Relaxed structures: Ti2Rh

In Ti2Rh, one Rh atom in 9 was replaced by Zn or Ga. All runs used one cell of 27 atoms, in which the atoms and the lattice relaxed.

Zn substituting for Rh in Ti2Rh (I4/mmm), 1 in 9, relaxed in r2SCAN (our DFT code):
{"group": "I4/mmm", "cell": {"a": 9.16, "c": 9.843}, "sites": [["Rh", "8h", 0.1666, 0.1666, 0.5], ["Rh", "8i", 0, 0.3331, 0], ["Ti", "4e", 0, 0, 0.3395], ["Ti", "16m", 0.1672, 0.1672, 0.1623], ["Ti", "16n", 0, 0.3334, 0.3389], ["Zn", "2a", 0, 0, 0]]}

Zn substituting for Rh in Ti2Rh (I4/mmm), 1 in 9, relaxed in PBEsol (VASP):
{"group": "I4/mmm", "cell": {"a": 9.1, "c": 9.717}, "sites": [["Rh", "8h", 0.1665, 0.1665, 0.5], ["Rh", "8i", 0, 0.3338, 0], ["Ti", "4e", 0, 0, 0.3392], ["Ti", "16m", 0.1671, 0.1671, 0.1626], ["Ti", "16n", 0, 0.3332, 0.3381], ["Zn", "2a", 0, 0, 0]]}

Zn substituting for Rh in Ti2Rh (I4/mmm), 1 in 9, relaxed in LDA (our DFT code):
{"group": "I4/mmm", "cell": {"a": 9.022, "c": 9.607}, "sites": [["Rh", "8h", 0.1665, 0.1665, 0.5], ["Rh", "8i", 0, 0.334, 0], ["Ti", "4e", 0, 0, 0.3389], ["Ti", "16m", 0.167, 0.167, 0.1628], ["Ti", "16n", 0, 0.3331, 0.3377], ["Zn", "2a", 0, 0, 0]]}

Zn substituting for Rh in Ti2Rh (I4/mmm), 1 in 9, relaxed in HSE06 (our DFT code):
{"group": "I4/mmm", "cell": {"a": 9.081, "c": 9.926}, "sites": [["Rh", "8h", 0.167, 0.167, 0.5], ["Rh", "8i", 0, 0.3323, 0], ["Ti", "4e", 0, 0, 0.3396], ["Ti", "16m", 0.1673, 0.1673, 0.1635], ["Ti", "16n", 0, 0.3336, 0.339], ["Zn", "2a", 0, 0, 0]]}

Ga substituting for Rh in Ti2Rh (I4/mmm), 1 in 9, relaxed in r2SCAN (our DFT code):
{"group": "I4/mmm", "cell": {"a": 9.169, "c": 9.847}, "sites": [["Ga", "2a", 0, 0, 0], ["Rh", "8h", 0.1659, 0.1659, 0.5], ["Rh", "8i", 0, 0.3341, 0], ["Ti", "4e", 0, 0, 0.338], ["Ti", "16m", 0.1681, 0.1681, 0.1622], ["Ti", "16n", 0, 0.3333, 0.3387]]}

Ga substituting for Rh in Ti2Rh (I4/mmm), 1 in 9, relaxed in PBEsol (VASP):
{"group": "I4/mmm", "cell": {"a": 9.112, "c": 9.715}, "sites": [["Ga", "2a", 0, 0, 0], ["Rh", "8h", 0.1656, 0.1656, 0.5], ["Rh", "8i", 0, 0.3346, 0], ["Ti", "4e", 0, 0, 0.3375], ["Ti", "16m", 0.1681, 0.1681, 0.1625], ["Ti", "16n", 0, 0.3331, 0.3379]]}

Ga substituting for Rh in Ti2Rh (I4/mmm), 1 in 9, relaxed in LDA (our DFT code):
{"group": "I4/mmm", "cell": {"a": 9.037, "c": 9.6}, "sites": [["Ga", "2a", 0, 0, 0], ["Rh", "8h", 0.1656, 0.1656, 0.5], ["Rh", "8i", 0, 0.3349, 0], ["Ti", "4e", 0, 0, 0.3371], ["Ti", "16m", 0.1681, 0.1681, 0.1627], ["Ti", "16n", 0, 0.333, 0.3375]]}

Ga substituting for Rh in Ti2Rh (I4/mmm), 1 in 9, relaxed in HSE06 (our DFT code):
{"group": "I4/mmm", "cell": {"a": 9.086, "c": 9.936}, "sites": [["Ga", "2a", 0, 0, 0], ["Rh", "8h", 0.1664, 0.1664, 0.5], ["Rh", "8i", 0, 0.3336, 0], ["Ti", "4e", 0, 0, 0.3384], ["Ti", "16m", 0.1679, 0.1679, 0.1632], ["Ti", "16n", 0, 0.3334, 0.3389]]}
